NbWN2Br2 (Cm)

NbWN2Br2 was built from NbWN2I2 (Cm; itself made from NbS2 by substitution) by replacing I by Br.

VASP relaxed the cell in PBE+D3(BJ), with PBE PAW potentials (N, Br, Nb_sv, W_sv), a 520 eV cutoff, Gaussian smearing of 0.1 eV.

Computing times, on virtual CPUs of a shared server
Method | k-points | One run
PBE+D3(BJ) (VASP) | 12×7×12 | 2.4 min on 4 CPUs
r2SCAN+rVV10 (VASP) | 12×7×12 | 5 min on 8 CPUs
One run is the wall time to compute the 6-atom cell from scratch, at fixed geometry with those k-points, plus any analysis of its bands, orbitals and charges, which differs between methods.

The density of states is a broadened average over interpolated bands, and can be 20% or more from the value at the Fermi level itself. The formation energy's elemental references include the Br2 molecule.

Property | PBE+D3(BJ)
Formation energy (eV/atom) | −0.402
Volume per atom (Å³) | 16.33
Density of states at E_F (states/eV per atom) | 0.30

It has no band gap in PBE+D3(BJ), and the states at the Fermi level are mainly W d and Nb d. Local-orbital vdW-DF in the program SIESTA disagrees on the volume per atom, giving 18.56 Å³.

data_NbWN2Br2
_symmetry_space_group_name_H-M 'Cm'
_symmetry_Int_Tables_number 8
_cell_length_a 11.539
_cell_length_b 3.148
_cell_length_c 5.454
_cell_angle_alpha 90
_cell_angle_beta 98.5
_cell_angle_gamma 90
loop_
_atom_site_label
_atom_site_fract_x
_atom_site_fract_y
_atom_site_fract_z
N1 0.1101 0 0.3885
N2 0.6154 0 0.8571
Nb1 0.0321 0 0.0082
Br1 0.8544 0 0.2835
Br2 0.3593 0 0.7859
W1 0.5307 0 0.5107